Relaxed structures: WMoO6

In WMoO6, every W atom was replaced by Cr, Se, Te or Re. Each began in the structure of WMoO6, and the atoms and the lattice relaxed within its symmetry.

CrMoO6 (Amm2), unstable to distortion according to a learned potential, relaxed in rev-vdW-DF2 (VASP):
{"group": "Amm2", "cell": {"a": 3.626, "b": 3.654, "c": 14.704}, "sites": [["Cr", "2b", 0.5, 0, 0.1023], ["Mo", "2a", 0, 0, 0.8965], ["O", "2a", 0, 0, 0.0718], ["O", "2a", 0, 0, 0.4223], ["O", "2a", 0, 0, 0.7817], ["O", "2b", 0.5, 0, 0.2085], ["O", "2b", 0.5, 0, 0.5818], ["O", "2b", 0.5, 0, 0.9351]]}

ReMoO6 (Amm2), relaxed in rev-vdW-DF2 (VASP):
{"group": "Amm2", "cell": {"a": 3.765, "b": 3.775, "c": 14.079}, "sites": [["Mo", "2a", 0, 0, 0.8951], ["O", "2a", 0, 0, 0.0685], ["O", "2a", 0, 0, 0.4145], ["O", "2a", 0, 0, 0.7757], ["O", "2b", 0.5, 0, 0.2196], ["O", "2b", 0.5, 0, 0.5881], ["O", "2b", 0.5, 0, 0.9401], ["Re", "2b", 0.5, 0, 0.0985]]}

CrMoO6 (Amm2), held on the lattice of WMoO6, relaxed in rev-vdW-DF2 (VASP) (doubtful):
{"group": "Amm2", "cell": {"a": 3.764, "b": 3.778, "c": 14.323}, "sites": [["Cr", "2b", 0.5, 0, 0.0985], ["Mo", "2a", 0, 0, 0.9023], ["O", "2a", 0, 0, 0.0696], ["O", "2a", 0, 0, 0.4207], ["O", "2a", 0, 0, 0.7844], ["O", "2b", 0.5, 0, 0.2076], ["O", "2b", 0.5, 0, 0.5807], ["O", "2b", 0.5, 0, 0.936]]}
